Relaxed structures: AlB2N3

In AlB2N3, every Al atom was replaced by Sc or In. Each began in the structure of AlB2N3, and the atoms and the lattice relaxed within its symmetry.

AlB2N3 (Cm), unstable to distortion according to a learned potential, relaxed in PBE+D3(BJ) (VASP):
{"group": "Cm", "cell": {"a": 13.189, "b": 2.64, "c": 7.636, "beta": 122.9}, "sites": [["Al", "2a", 0.0461, 0, 0.1042], ["Al", "2a", 0.1324, 0.5, 0.837], ["B", "2a", 0.0812, 0.5, 0.4412], ["B", "2a", 0.266, 0, 0.4821], ["B", "2a", 0.3581, 0, 0.0521], ["B", "2a", 0.4365, 0.5, 0.5046], ["N", "2a", 0.0582, 0, 0.5331], ["N", "2a", 0.0742, 0, 0.9107], ["N", "2a", 0.2094, 0.5, 0.4736], ["N", "2a", 0.2999, 0.5, 0.9778], ["N", "2a", 0.3786, 0, 0.4879], ["N", "2a", 0.4927, 0, 0.1956]]}

ScB2N3 (Cm), relaxed in PBE+D3(BJ) (VASP):
{"group": "Cm", "cell": {"a": 10.533, "b": 2.673, "c": 7.406, "beta": 101.85}, "sites": [["B", "2a", 0.0529, 0, 0.34], ["B", "2a", 0.141, 0.5, 0.9224], ["B", "2a", 0.2359, 0.5, 0.5333], ["B", "2a", 0.453, 0, 0.6104], ["N", "2a", 0.013, 0.5, 0.8131], ["N", "2a", 0.1399, 0.5, 0.3663], ["N", "2a", 0.2114, 0, 0.9752], ["N", "2a", 0.2927, 0, 0.6071], ["N", "2a", 0.448, 0.5, 0.167], ["N", "2a", 0.4683, 0.5, 0.4984], ["Sc", "2a", 0.3292, 0, 0.2696], ["Sc", "2a", 0.3815, 0.5, 0.8973]]}

InB2N3 (Cm), relaxed in PBE+D3(BJ) (VASP):
{"group": "Cm", "cell": {"a": 12.835, "b": 2.631, "c": 8.46, "beta": 116.08}, "sites": [["B", "2a", 0.0408, 0.5, 0.4107], ["B", "2a", 0.2407, 0, 0.5262], ["B", "2a", 0.3989, 0, 0.0658], ["B", "2a", 0.4009, 0.5, 0.4994], ["In", "2a", 0.132, 0, 0.1393], ["In", "2a", 0.1706, 0.5, 0.7955], ["N", "2a", 0.0177, 0.5, 0.2135], ["N", "2a", 0.0601, 0, 0.8546], ["N", "2a", 0.1831, 0.5, 0.5306], ["N", "2a", 0.3467, 0.5, 0.9979], ["N", "2a", 0.3475, 0, 0.5127], ["N", "2a", 0.4944, 0.5, 0.4539]]}

ScB2N3 (Cm), held on the lattice of AlB2N3, relaxed in PBE+D3(BJ) (VASP):
{"group": "Cm", "cell": {"a": 13.189, "b": 2.64, "c": 7.636, "beta": 122.9}, "sites": [["B", "2a", 0.0691, 0.5, 0.4059], ["B", "2a", 0.2679, 0, 0.4745], ["B", "2a", 0.3564, 0, 0.111], ["B", "2a", 0.4545, 0.5, 0.5768], ["N", "2a", 0.041, 0, 0.8242], ["N", "2a", 0.0577, 0, 0.5113], ["N", "2a", 0.2002, 0.5, 0.4352], ["N", "2a", 0.2965, 0.5, 0.0802], ["N", "2a", 0.3833, 0, 0.5113], ["N", "2a", 0.4811, 0, 0.1669], ["Sc", "2a", 0.0803, 0, 0.1131], ["Sc", "2a", 0.1453, 0.5, 0.7896]]}
